CsSrH2F (P4/mmm)

This crystal was modelled from CsCaH2F (P4/mmm) by replacing Ca by Sr.

Structure relaxed by r2SCAN in our DFT code. Also run on that structure: the hybrid HSE06 (VASP). Relaxed separately: PBEsol (our DFT code).

Computing times, on virtual CPUs of a shared AMD EPYC server
Method | k-points | One run
r2SCAN (our DFT code) | 6×6×6 | 17 s on 1 CPU
PBEsol (our DFT code) | 6×6×6 | 14 s on 1 CPU
r2SCAN+D3(BJ)-ATM (our DFT code) | 6×6×6 | 17 s on 1 CPU
DD-PBE0 (our DFT code) | 4×4×4 | 27 s on 1 CPU
HSE06 (VASP) | 4×4×4 | not given
RPA@r2SCAN (VASP) | n/a | not given
One run is the wall time to compute the 5-atom cell from scratch, at fixed geometry with those k-points, plus any analysis of its bands, orbitals and charges, which differs between methods. One run of DD-PBE0 (our DFT code) leaves out the run for its permittivity. Semilocal runs correct the energies, forces and stresses of HSE06 (VASP) for a coarse k-mesh, and a single run's time leaves them out. The RPA's time for a cell covers about twenty starts of its program, on the primitive cell and several k-meshes, which count as one run.

The HSE06 k-mesh is coarse, which can put its gap about 0.05 eV off.

Property | r2SCAN | HSE06 | PBEsol
Band gap (eV) | 3.18 | 3.77 | 2.45
Formation energy (eV/atom) | −1.548 | n/a | −1.407
Volume per atom (Å³) | 22.39 | n/a | 21.75
Bulk modulus (GPa) | n/a | n/a | 27
Harmonic-mean electron mass (m_e) | 0.458 | 0.442 | 0.430
Long-wavelength refractive index | 1.66 | n/a | 1.74

In r2SCAN the gap is direct; the valence edge is mainly H s. The hybrid DD-PBE0 in our DFT code disagrees on the band gap, giving 5.31 eV. The cohesive energies that follow leave out zero-point motion and spin-orbit coupling. Auxiliary-field quantum Monte Carlo (AFQMC, in our DFT code with VASP) gives a cohesive energy of 3.15 ± 0.05 eV/atom at the r2SCAN geometry, while PBEsol gives 3.12, r2SCAN gives 3.14, Hartree-Fock gives 2.31 and the RPA on Hartree-Fock's orbitals gives 3.00.

At 0 K, r2SCAN finds no imaginary vibration at the zone centre, though the machine-learned potential PET-MAD-S 1.6+D3(BJ) finds it unstable, with imaginary vibration in a supercell of 40 atoms (down to 45i cm⁻¹). The RPA's numerical error is about 5 meV per atom in a crystal with a clear gap and 15 in one without, or at times three times that, so it doesn't resolve smaller differences. In RPA@r2SCAN (VASP), at the r2SCAN geometry, this crystal's formation energy from the elements is −1.537 eV/atom.

The crystal is tetragonal (P4/mmm). Its primitive cell in JSON:
{"lattice_angstrom": [[4.8462, 0.0, 0.0], [0.0, 4.8462, 0.0], [0.0, 0.0, 4.767]], "species": ["H", "H", "F", "Sr", "Cs"], "fractional": [[0.0, 0.5, 0.5], [0.5, 0.0, 0.5], [0.5, 0.5, 0.0], [0.5, 0.5, 0.5], [0.0, 0.0, 0.0]]}

Sr has 2 F at 2.38 and 4 H at 2.42 Å.